Crystal record: Ni3PtPd8Tl4 (I4/mmm)

This crystal was derived from PtPd2In (P4/mmm) by replacing In by Tl, then replacing 75% of the Pt by Ni in an ordered pattern.

VASP relaxed the cell in r2SCAN, with PBE PAW potentials (Ni, Pd, Pt, Tl_d), a 450 eV cutoff, Gaussian smearing of 0.1 eV. A copy was also relaxed with PBEsol (VASP) and the machine-learned potential MACE-MPA-0.

Computing times, on virtual CPUs of a shared Intel Xeon server
Method | k-points | One run
r2SCAN (VASP) | 6×6×6 | not given
PBEsol (VASP) | 6×6×6 | not given
MACE-MPA-0 | n/a | under 1 s on 1 CPU
PBEsol+DMFT (w2dynamics) | 6×6×6 | 19 min on 16 CPUs
One run is the wall time to compute the 16-atom cell from scratch, at fixed geometry with those k-points, plus any analysis of its bands, orbitals and charges, which differs between methods. DMFT's k-points and times are for primitive cells, which can have fewer atoms, and one run covers its bands and all the iterations of its loop.

r2SCAN tends to overstate a metal's moments. Bulk Ni3PtPd8Tl4 was computed with parallel spins. At its relaxed geometry under PBEsol, one antiparallel start ends within 15 meV per magnetic atom, so the true order is left open. That test may not hold for r2SCAN, which finds much larger moments.

data_Ni3PtPd8Tl4
_symmetry_space_group_name_H-M 'I4/mmm'
_symmetry_Int_Tables_number 139
_cell_length_a 8.104
_cell_length_b 8.104
_cell_length_c 7.795
_cell_angle_alpha 90
_cell_angle_beta 90
_cell_angle_gamma 90
loop_
_atom_site_label
_atom_site_fract_x
_atom_site_fract_y
_atom_site_fract_z
Pd1 0 0.2531 0.2407
Tl1 0.2531 0.2531 0
Ni1 0 0 0
Ni2 0 0.5 0
Pt1 0 0 0.5

At 0 K, MACE-MPA-0 finds no imaginary vibration at the zone centre. Its r2SCAN energy of mixing from PtPd2Tl and NiPd2Tl in the P4/mmm structure is −4 meV/atom.

Property | r2SCAN | PBEsol | MACE-MPA-0
Formation energy (eV/atom) | −0.071 | −0.069 | −0.069
Spin moment per atom (μB) | 0.18 | 0.13 | n/a
Volume per atom (Å³) | 16.00 | 15.49 | 16.48
Bulk modulus (GPa) | n/a | n/a | 119

It has no band gap in r2SCAN, and the states at the Fermi level are mainly Ni d and Pd d. Dynamical mean-field theory (PBEsol+DMFT in w2dynamics; U = 8.5 eV and J = 0.93 eV on Ni d; U = 5.1 eV and J = 0.7 eV on Pd d) describes the paramagnet at 600 K. Such results depend on U and J. The paramagnet is a metal whose carriers scatter off the localised d electrons of Ni, so no mass enhancement is given. It has unscreened d moments of up to 0.9 μB.